Relaxed structures: SnGeSeS3

A uniaxial stress strained SnGeSeS3 along [001]. Positive strain is tensile. Indices refer to the conventional cell of the ordered crystal (P1). On the tetragonal axes of the simpler crystal in which Se and S aren't told apart, [001] is of the type <111>. The atoms and the rest of the lattice relaxed, so that the only stress is the imposed one.

SnGeSeS3 (P1), -0.5% uniaxial strain along [001], relaxed in PBEsol (GPAW):
6
Lattice="-3.6111 -1.355 -4.882 -3.6221 5.1864 -0.0097 6.1977 0.0092 -0.0108" pbc="T T T"
S -4.445 0.665 -4.402
Sn -0.519 0.27 -3.675
Se -1.412 2.547 -2.994
S 1.67 4.079 -1.743
S 2.117 0.395 -0.636
Ge 0.004 0.01 -0.024

SnGeSeS3 (P1), -1% uniaxial strain along [001], relaxed in PBEsol (GPAW):
6
Lattice="-3.585 -1.3755 -4.8849 -3.5944 5.1943 0.0087 6.1665 0.0203 -0.0238" pbc="T T T"
S -4.408 0.647 -4.398
Sn -0.511 0.265 -3.678
Se -1.399 2.543 -2.996
S 1.669 4.096 -1.74
S 2.115 0.396 -0.636
Ge 0.003 0.009 -0.026

SnGeSeS3 (P1), -1.5% uniaxial strain along [001], relaxed in PBEsol (GPAW):
6
Lattice="-3.5464 -1.41 -4.8886 -3.5535 5.2074 0.0409 6.1265 0.0394 -0.0474" pbc="T T T"
S -4.356 0.614 -4.392
Sn -0.495 0.255 -3.685
Se -1.373 2.535 -2.998
S 1.677 4.125 -1.735
S 2.112 0.401 -0.634
Ge 0.002 0.008 -0.027

SnGeSeS3 (P1), -1.5% uniaxial strain along [001], other dimensions held, relaxed in PBEsol (GPAW):
6
Lattice="-3.5812 -1.3386 -4.879 -3.5932 5.1793 -0.0243 6.1354 0.0001 -0.0001" pbc="T T T"
S -4.389 0.688 -4.4
Sn -0.523 0.28 -3.667
Se -1.426 2.553 -2.994
S 1.625 4.067 -1.746
S 2.116 0.377 -0.638
Ge 0.003 0.007 -0.027
